Trigonal Sc6AlN7 from first principles

The starting structure is that of ScN (Fm-3m), with 1/7 of the Sc replaced by Al in one ordered arrangement.

Method
Our DFT code relaxed the cell in r2SCAN, with our DFT code's soft PAW datasets, plane waves to 500 eV, Gaussian smearing of 0.02 eV. That geometry also served for G0W0@HSE06 (VASP).

Computing times, on virtual CPUs of a shared AMD EPYC server
Method | k-points | One run
r2SCAN (our DFT code) | 5×5×5 | 28 s on 1 CPU
r2SCAN+rVV10 (VASP) | 5×5×5 | not given
r2SCANh (our DFT code) | 3×3×3 | 48 s on 1 CPU
HSE06 (VASP) | 3×3×3 | not given
G0W0@HSE06 (VASP) | 2×2×2 | not given
evGW0@r2SCAN (VASP) | 2×2×2 | not given
One run is the wall time to compute the 14-atom cell from scratch, at fixed geometry with those k-points, plus any analysis of its bands, orbitals and charges, which differs between methods.

The G0W0@HSE06 gap is rough, as its basis and k-mesh aren't fully converged. For the thermal conductivity, force constants were fitted to randomly displaced supercells, with k-meshes of their own, for the phonons' Boltzmann equation with three-phonon, four-phonon and isotope scattering. The crystal is perfect, ordered and at its 0 K volume, and conduction and scattering by electrons are left out. With r2SCAN or PBEsol, half of about 90 measured crystals came within a fifth and nine in ten within a factor of 2, not counting the softest and most anharmonic, for which no value is given. Heat that tunnels between modes is added, by Wigner's formula. Where vibrations are sensitive to thermal motion, as here, PBEsol has typically come out a sixth too low. A random alloy can conduct several times less than an ordered one, and tens of times less if its masses differ widely. A learned potential lacks long-range dipole forces, and is typically 10 to 25% from DFT.

Structure
The crystal is trigonal (R-3). Its primitive cell in extended XYZ format, in Å:
14
Lattice="4.1569 2.4 2.5664 -4.1569 2.4 2.5664 0 -4.7999 2.5664" pbc="T T T"
N -1.732 0.334 2.601
N 1.732 -0.334 5.098
N 1.156 1.333 2.601
N 0.577 -1.667 2.601
N 0 0 0
N -0.577 1.667 5.098
N -1.156 -1.333 5.098
Al 0 0 3.85
Sc -2.962 -1.027 3.838
Sc 0.592 3.079 3.838
Sc -0.592 -3.079 3.861
Sc 2.962 1.027 3.861
Sc 2.37 -2.052 3.838
Sc -2.37 2.052 3.861

Stability
At 0 K, r2SCAN finds no imaginary vibration at the zone centre.

Properties
Property | r2SCAN | G0W0@HSE06
Band gap (eV) | 0.58 | 1.36
Formation energy (eV/atom) | −2.029 | n/a
Volume per atom (Å³) | 10.97 | n/a
Mean lattice thermal conductivity at 300 K (W/(m K)) | 13.0 | n/a

In r2SCAN the gap is indirect; the valence edge is mainly N p; the conduction edge is mainly Sc d. The self-consistent evGW0@r2SCAN in the program VASP gives a band gap of 1.24 eV. Local-orbital LDA in the program SIESTA disagrees on the band gap, giving 0.07 eV. PBEsol in our DFT code disagrees on the band gap, giving 0.09 eV.

Experiment
A sample of this composition has been made, with a cell that fits Fm-3m (Höglund et al., 2009).